Relaxed structures: C2F3N

In C2F3N at 1.5 GPa, every F atom was replaced by Cl or Br. Each began in the structure of C2F3N, and the atoms and the lattice relaxed at 1.5 GPa within its symmetry.

C2F3N (P21/c), at 1.5 GPa, relaxed in r2SCAN+D3(BJ)-ATM (our DFT code):
{"group": "P2_1/c", "cell": {"a": 4.243, "b": 9.066, "c": 7.923, "beta": 92.17}, "sites": [["C", "4e", 0.1534, 0.0545, 0.7425], ["C", "4e", 0.3388, 0.1375, 0.8728], ["F", "4e", 0.0274, 0.0454, 0.1838], ["F", "4e", 0.0323, 0.6447, 0.8479], ["F", "4e", 0.345, 0.5152, 0.1408], ["N", "4e", 0.4825, 0.1975, 0.9775]]}

C2F3N (P21/c), at 1.5 GPa, relaxed in LDA (SIESTA):
{"group": "P2_1/c", "cell": {"a": 4.061, "b": 8.792, "c": 7.598, "beta": 92.03}, "sites": [["C", "4e", 0.1678, 0.0485, 0.7451], ["C", "4e", 0.3557, 0.1391, 0.8814], ["F", "4e", 0.024, 0.0537, 0.1753], ["F", "4e", 0.0264, 0.6392, 0.8543], ["F", "4e", 0.3754, 0.5259, 0.1436], ["N", "4e", 0.4968, 0.2056, 0.9962]]}

C2Cl3N (P21/c), at 1.5 GPa, relaxed in r2SCAN+D3(BJ) (our DFT code):
{"group": "P2_1/c", "cell": {"a": 4.843, "b": 9.747, "c": 9.468, "beta": 92.21}, "sites": [["C", "4e", 0.0152, 0.1036, 0.7496], ["C", "4e", 0.1588, 0.6898, 0.6655], ["Cl", "4e", 0.2021, 0.0053, 0.354], ["Cl", "4e", 0.219, 0.2072, 0.6408], ["Cl", "4e", 0.2316, 0.0038, 0.867], ["N", "4e", 0.304, 0.7456, 0.0985]]}

C2Cl3N (P21/c), at 1.5 GPa, relaxed in rVV10 (our DFT code):
{"group": "P2_1/c", "cell": {"a": 4.819, "b": 9.693, "c": 9.425, "beta": 92.18}, "sites": [["C", "4e", 0.0144, 0.1049, 0.7496], ["C", "4e", 0.1611, 0.6919, 0.665], ["Cl", "4e", 0.206, 0.0063, 0.3552], ["Cl", "4e", 0.2219, 0.2095, 0.6384], ["Cl", "4e", 0.235, 0.0035, 0.869], ["N", "4e", 0.3093, 0.7431, 0.0973]]}

C2Cl3N (P21/c), at 1.5 GPa, relaxed in r2SCAN+D3(BJ)-ATM (our DFT code):
{"group": "P2_1/c", "cell": {"a": 4.855, "b": 9.774, "c": 9.483, "beta": 92.18}, "sites": [["C", "4e", 0.0151, 0.1037, 0.7497], ["C", "4e", 0.1586, 0.6897, 0.6657], ["Cl", "4e", 0.2017, 0.005, 0.3537], ["Cl", "4e", 0.2183, 0.207, 0.6409], ["Cl", "4e", 0.231, 0.0044, 0.8669], ["N", "4e", 0.3033, 0.7458, 0.0987]]}

C2Cl3N (P21/c), at 1.5 GPa, relaxed in LDA (SIESTA):
{"group": "P2_1/c", "cell": {"a": 4.672, "b": 9.277, "c": 9.167, "beta": 92.14}, "sites": [["C", "4e", 0.0176, 0.1042, 0.7483], ["C", "4e", 0.1665, 0.6959, 0.6633], ["Cl", "4e", 0.212, 0.01, 0.357], ["Cl", "4e", 0.2293, 0.2117, 0.6347], ["Cl", "4e", 0.2383, 0.5002, 0.3721], ["N", "4e", 0.3288, 0.738, 0.0924]]}

C2Br3N (P21/c), at 1.5 GPa, relaxed in r2SCAN+D3(BJ) (our DFT code):
{"group": "P2_1/c", "cell": {"a": 5.057, "b": 12.9, "c": 8.437, "beta": 91.03}, "sites": [["Br", "4e", 0.1525, 0.7479, 0.2911], ["Br", "4e", 0.1616, 0.5129, 0.6871], ["Br", "4e", 0.2574, 0.0917, 0.5631], ["C", "4e", 0.0578, 0.1292, 0.7497], ["C", "4e", 0.2383, 0.1474, 0.8803], ["N", "4e", 0.3786, 0.157, 0.9887]]}

C2Br3N (P21/c), at 1.5 GPa, relaxed in rVV10 (our DFT code):
{"group": "P2_1/c", "cell": {"a": 4.996, "b": 12.854, "c": 8.425, "beta": 91.06}, "sites": [["Br", "4e", 0.1618, 0.7456, 0.2943], ["Br", "4e", 0.1671, 0.5105, 0.6865], ["Br", "4e", 0.2595, 0.0912, 0.5581], ["C", "4e", 0.0558, 0.13, 0.7485], ["C", "4e", 0.2381, 0.1483, 0.8797], ["N", "4e", 0.3797, 0.1569, 0.9903]]}

C2Br3N (P21/c), at 1.5 GPa, relaxed in r2SCAN+D3(BJ)-ATM (our DFT code):
{"group": "P2_1/c", "cell": {"a": 5.068, "b": 12.925, "c": 8.454, "beta": 91.14}, "sites": [["Br", "4e", 0.1511, 0.7482, 0.2906], ["Br", "4e", 0.1606, 0.5129, 0.6875], ["Br", "4e", 0.2575, 0.0918, 0.5636], ["C", "4e", 0.0586, 0.129, 0.7499], ["C", "4e", 0.2389, 0.147, 0.8804], ["N", "4e", 0.379, 0.1566, 0.9887]]}

C2Br3N (P21/c), at 1.5 GPa, relaxed in LDA (SIESTA):
{"group": "P2_1/c", "cell": {"a": 4.831, "b": 12.56, "c": 8.133, "beta": 91.61}, "sites": [["Br", "4e", 0.1742, 0.5101, 0.6846], ["Br", "4e", 0.1781, 0.7456, 0.3013], ["Br", "4e", 0.2554, 0.0914, 0.5528], ["C", "4e", 0.0465, 0.1305, 0.7441], ["C", "4e", 0.2362, 0.1491, 0.8833], ["N", "4e", 0.3802, 0.1539, 0.0041]]}
